HfGeSi4Sb8 (I-4)

This crystal was modelled from GeSi2N4 (I-42d; itself made from Si3N4 by substitution) by replacing 50% of the Ge by Hf in an ordered pattern, then replacing N by Sb.

Structure relaxed by PBEsol in the program VASP. Relaxed separately: the machine-learned potential MACE-MPA-0.

Computing times, on virtual CPUs of a shared server
Method | k-points | One run
PBEsol (VASP) | 5×5×5 | 3.7 min on 4 CPUs
MACE-MPA-0 | n/a | under 1 s on 1 CPU
One run is the wall time to compute the 14-atom cell from scratch, at fixed geometry with those k-points, plus any analysis of its bands, orbitals and charges, which differs between methods.

An atom moved by 1.0 Å as the cell relaxed, so its bonds may not be those that it was built with. A machine-learned potential finds that this structure, once disturbed, distorts and gains at least 38 meV per atom. The density of states is a broadened average over interpolated bands, and can be 20% or more from the value at the Fermi level itself.

The crystal is tetragonal (I-4). Its primitive cell in POSCAR format:
HfGeSi4Sb8
1.0
3.9311 0 6.7975
3.9311 0 -6.7975
-3.9311 6.7975 0
Sb Si Hf Ge
8 4 1 1
Direct
0.4643 0.672 0.7947
0.3304 0.5357 0.2076
0.9672 0.2423 0.328
0.328 0.1227 0.7924
0.8773 0.6696 0.2053
0.3609 0.0328 0.2751
0.9142 0.6391 0.672
0.7577 0.0858 0.7249
0.5945 0.4396 0.3215
0.727 0.4055 0.8451
0.5604 0.8819 0.1549
0.1181 0.273 0.6785
0.25 0.75 0.5
0 0 0

Property | PBEsol | MACE-MPA-0
Formation energy (eV/atom) | 0.239 | 0.256
Volume per atom (Å³) | 25.95 | 27.69
Density of states within 0.4 eV of E_F (states/eV per atom) | 0.42 | n/a

It has no band gap in PBEsol.

At 0 K, MACE-MPA-0 finds it unstable, with imaginary vibration at the zone centre (down to 30i cm⁻¹). In PBEsol it is unstable against its elements.